Relaxed structures: NaScBi2O6

In NaScBi2O6, every Na atom was replaced by Li or K. Each began in the structure of NaScBi2O6, and the atoms and the lattice relaxed within its symmetry.

NaScBi2O6 (R3), relaxed in PBEsol (VASP):
{"group": "R3", "cell": {"a": 5.614, "c": 15.443}, "sites": [["Bi", "3a", 0, 0, 0.2142], ["Bi", "3a", 0, 0, 0.7257], ["Na", "3a", 0, 0, 0.0002], ["O", "9b", 0.02, 0.3811, 0.7921], ["O", "9b", 0.068, 0.7085, 0.2784], ["Sc", "3a", 0, 0, 0.5176]]}

NaScBi2O6 (R3), relaxed in WC (SIESTA):
{"group": "R3", "cell": {"a": 5.664, "c": 15.481}, "sites": [["Bi", "3a", 0, 0, 0.272], ["Bi", "3a", 0, 0, 0.7839], ["Na", "3a", 0, 0, 0.9977], ["O", "9b", 0.0322, 0.7329, 0.3885], ["O", "9b", 0.0531, 0.35, 0.5429], ["Sc", "3a", 0, 0, 0.4831]]}

LiScBi2O6 (R3), relaxed in r2SCAN (VASP):
{"group": "R3", "cell": {"a": 5.501, "c": 15.769}, "sites": [["Bi", "3a", 0, 0, 0.2721], ["Bi", "3a", 0, 0, 0.7842], ["Li", "3a", 0, 0, 0.0281], ["O", "9b", 0.014, 0.6995, 0.3876], ["O", "9b", 0.0379, 0.3505, 0.5357], ["Sc", "3a", 0, 0, 0.4766]]}

LiScBi2O6 (R3), relaxed in HSE06 (VASP):
{"group": "R3", "cell": {"a": 5.461, "c": 16.163}, "sites": [["Bi", "3a", 0, 0, 0.2155], ["Bi", "3a", 0, 0, 0.7299], ["Li", "3a", 0, 0, 0.9551], ["O", "9b", 0.0082, 0.3168, 0.1359], ["O", "9b", 0.0339, 0.6861, 0.2778], ["Sc", "3a", 0, 0, 0.5274]]}

KScBi2O6 (R3), relaxed in TM (VASP):
{"group": "R3", "cell": {"a": 5.739, "c": 15.827}, "sites": [["Bi", "3a", 0, 0, 0.2741], ["Bi", "3a", 0, 0, 0.7883], ["K", "3a", 0, 0, 0.0141], ["O", "9b", 0.0235, 0.576, 0.0535], ["O", "9b", 0.0344, 0.3513, 0.5378], ["Sc", "3a", 0, 0, 0.4806]]}

KScBi2O6 (R3), relaxed in r2SCAN (VASP):
{"group": "R3", "cell": {"a": 5.716, "c": 15.945}, "sites": [["Bi", "3a", 0, 0, 0.274], ["Bi", "3a", 0, 0, 0.7889], ["K", "3a", 0, 0, 0.0127], ["O", "9b", 0.0215, 0.577, 0.0552], ["O", "9b", 0.0303, 0.3522, 0.5368], ["Sc", "3a", 0, 0, 0.4793]]}

KScBi2O6 (R3), relaxed in HSE06 (VASP):
{"group": "R3", "cell": {"a": 5.684, "c": 16.051}, "sites": [["Bi", "3a", 0, 0, 0.2726], ["Bi", "3a", 0, 0, 0.7896], ["K", "3a", 0, 0, 0.0126], ["O", "9b", 0.0184, 0.5758, 0.057], ["O", "9b", 0.0271, 0.3548, 0.5359], ["Sc", "3a", 0, 0, 0.4775]]}

KScBi2O6 (R3), relaxed in WC (SIESTA):
{"group": "R3", "cell": {"a": 5.762, "c": 15.905}, "sites": [["Bi", "3a", 0, 0, 0.2128], ["Bi", "3a", 0, 0, 0.7271], ["K", "3a", 0, 0, 0.9896], ["O", "9b", 0.0126, 0.3686, 0.7949], ["O", "9b", 0.1088, 0.7439, 0.2786], ["Sc", "3a", 0, 0, 0.5191]]}
